Crystal record: Y3ScGaInN6 (Cm)

This crystal was modelled from Y3Sc2InN6 (Cm; itself made from ScN by substitution) by replacing 50% of the Sc by Ga in an ordered pattern.

Structure relaxed by PBEsol in the program VASP. Also run on that structure: r2SCAN (GPAW) and PBE (GPAW). Relaxed separately: the machine-learned potential MACE-MPA-0.

Computing times, on virtual CPUs of a shared server
Method | k-points | One run
PBEsol (VASP) | 7×4×7 | not given
PBE (GPAW) | 7×4×7 | 6.6 min on 6 CPUs
r2SCAN (GPAW) | 7×4×7 | 20 min on 8 CPUs
MACE-MPA-0 | n/a | under 1 s on 1 CPU
One run is the wall time to compute the 12-atom cell from scratch, at fixed geometry with those k-points, plus any analysis of its bands, orbitals and charges, which differs between methods.

In PBEsol, the valence edge lies off the points of symmetry and was only roughly located, which at times puts the hole mass 10% or more off.

Property | Method and value
Band gap (eV) | PBEsol gives 1.01, r2SCAN gives 1.50, PBE gives 1.10
Formation energy (eV/atom) | PBEsol gives −1.240, MACE-MPA-0 gives −1.101
Volume per atom (Å³) | PBEsol gives 12.66, MACE-MPA-0 gives 13.14
Bulk modulus (GPa) | MACE-MPA-0 gives 121
Harmonic-mean hole mass (m_e) | PBEsol gives 0.55, PBE gives 0.56

In PBEsol the gap is indirect; the valence edge is mainly N p; the conduction edge is mainly Y d and Sc d.

At 0 K, MACE-MPA-0 finds no imaginary vibration in a supercell of 24 atoms.

Monoclinic, Cm (No. 8), with a = 16.811 Å, b = 3.323 Å, c = 5.782 Å, β = 109.8°
N 2a (0.9170, 0, 0.604), 2a (0.4228, 0, 0.066), 2a (0.2539, 0, 0.259), 2a (0.7531, 0, 0.751), 2a (0.5764, 0, 0.917), 2a (0.0787, 0, 0.412)
Ga 2a (0.9953, 0, 0.983)
Sc 2a (0.3359, 0, 0.668)
Y 2a (0.8411, 0, 0.172), 2a (0.6618, 0, 0.330), 2a (0.1639, 0, 0.833)
In 2a (0.5002, 0, 0.503)

Y has 6 N at 2.32 to 2.41 Å; Sc has 6 N at 2.26 to 2.32 Å; In has 6 N at 2.29 to 2.42 Å.